Tetragonal Cs2TaBr4I2 from first principles

This crystal was modelled from Cs2NbCl4I2 (I4/mmm) by replacing Nb by Ta, then replacing Cl by Br.

Method
Structure relaxed by r2SCAN in our DFT code. Relaxed separately: the hybrid HSE06 (our DFT code), PBEsol (our DFT code) and r2SCAN+SOC (our DFT code).

Computing times, on virtual CPUs of a shared AMD EPYC server
Method | k-points | One run
r2SCAN (our DFT code) | 6×6×6 | 84 s on 1 CPU
PBEsol (our DFT code) | 6×6×6 | 42 s on 1 CPU
r2SCAN-L (VASP) | 6×6×6 | not given
r2SCAN+SOC (our DFT code) | 6×6×6 | 1.8 min on 2 CPUs
HSE06 (our DFT code) | 6×6×6 | 39 s on 12 CPUs
One run is the wall time to compute the 9-atom cell from scratch, at fixed geometry with those k-points, plus any analysis of its bands, orbitals and charges, which differs between methods.

The formation energy's elemental references include the Br2 molecule and the I2 molecule. HSE06 tends to make a metal's bands too wide and its moments too large, so a GGA is often nearer to measurement. The density of states is a broadened average over interpolated bands, and can be 20% or more from the value at the Fermi level itself. A review of the runs doubts the band gap and density of states, as a missing or small moment may come from starting with too little spin, or none.

Properties
Property | Method and value
Formation energy (eV/atom) | r2SCAN gives −1.525, HSE06 gives −1.368, PBEsol gives −1.373, r2SCAN+SOC gives −1.526
Volume per atom (Å³) | r2SCAN gives 38.67, HSE06 gives 40.10, PBEsol gives 36.19, r2SCAN+SOC gives 38.81
Bulk modulus (GPa) | r2SCAN gives 11, PBEsol gives 12
Density of states within 0.4 eV of E_F (states/eV per atom) | r2SCAN gives 0.77, HSE06 gives 0.62, PBEsol gives 0.74, r2SCAN+SOC gives 0.64
Shear modulus (GPa) | r2SCAN gives 6, PBEsol gives 7
Debye temperature from elasticity (K) | r2SCAN gives 110, PBEsol gives 112

It has no band gap in r2SCAN, and the states at the Fermi level are mainly Ta d. It has none in HSE06 either. The hybrid HSE12s in our DFT code has no result, as its electronic state failed the program's own checks.

Stability
At 0 K, PBEsol finds no imaginary vibration at the zone centre, though the machine-learned potential MACE-MPA-0 finds a vibration that is very soft or unstable.

Structure
Tetragonal, I4/mmm (No. 139), with a = 7.930 Å, c = 11.069 Å
Br 8h (0.229, 0.229, 0)
Ta 2a (0, 0, 0)
I 4e (0, 0, 0.2532)
Cs 4d (0, 1/2, 1/4)